Crystal record: WMo2IrO8 (P2/m)

WMo2IrO8 was modelled from WTi2VO8 (P2/m; itself made from TiO2 by substitution) by replacing Ti by Mo, then replacing V by Ir.

r2SCAN: meta-GGA DFT (VASP), gave the structure
PBEsol: plane-wave DFT (GPAW), relaxed for itself
PET-MAD-S 1.6: machine-learned potential, relaxed for itself

Computing times, on virtual CPUs of a shared Intel Xeon server
Method | k-points | One run
r2SCAN (VASP) | 6×11×3 | not given
r2SCAN (GPAW) | 6×11×3 | 6.5 min on 8 CPUs
PBEsol (GPAW) | 6×11×3 | 2.9 min on 8 CPUs
M11-L (VASP) | 6×11×3 | not given
LAK (VASP) | 6×11×3 | not given
PET-MAD-S 1.6 | n/a | 1.7 s on 1 CPU
PBEsol+DMFT (w2dynamics) | 12×8×4 | not given
One run is the wall time to compute the 12-atom cell from scratch, at fixed geometry with those k-points, plus any analysis of its bands, orbitals and charges, which differs between methods. DMFT's k-points and times are for primitive cells, which can have fewer atoms, and one run covers its bands and all the iterations of its loop.

The density of states is a broadened average over interpolated bands, and can be 20% or more from the value at the Fermi level itself.

{"space_group": "P2/m (No. 10)", "abc_angstrom": [4.842, 2.842, 9.675], "angles": [90, 90.23, 90], "sites": [["O", "2n", 0.2944, 0.5, 0.3551], ["O", "2m", 0.2128, 0, 0.1068], ["O", "2m", 0.2043, 0, 0.6101], ["O", "2n", 0.7147, 0.5, 0.139], ["Mo", "2m", 0.5067, 0, 0.2586], ["Ir", "1f", 0, 0.5, 0.5], ["W", "1b", 0, 0.5, 0]]}

At 0 K, PET-MAD-S 1.6 finds it unstable, with imaginary vibration in a supercell of 48 atoms (down to 402i cm⁻¹).

Property | Method and value
Formation energy (eV/atom) | r2SCAN gives −1.765, PBEsol gives −1.677
Volume per atom (Å³) | r2SCAN gives 11.10, PBEsol gives 10.84, PET-MAD-S 1.6 gives 10.98
Bulk modulus (GPa) | PET-MAD-S 1.6 gives 249
Density of states within 0.4 eV of E_F (states/eV per atom) | r2SCAN gives 0.44, PBEsol gives 0.44

It has no band gap in r2SCAN. The hybrid HSE06 in the program VASP has no result, as it failed a test of convergence. Dynamical mean-field theory (PBEsol+DMFT in w2dynamics; U = 3.7 eV and J = 0.53 eV on Mo d; a static U of 8 eV on O p) describes the paramagnet at 600 K. Such results depend on U and J, and some true Mott insulators stay metals. The paramagnet is a metal whose quasiparticles are damped, so its mass enhancement is rough. It has a mass enhancement of 1.5 and no large unscreened d moment.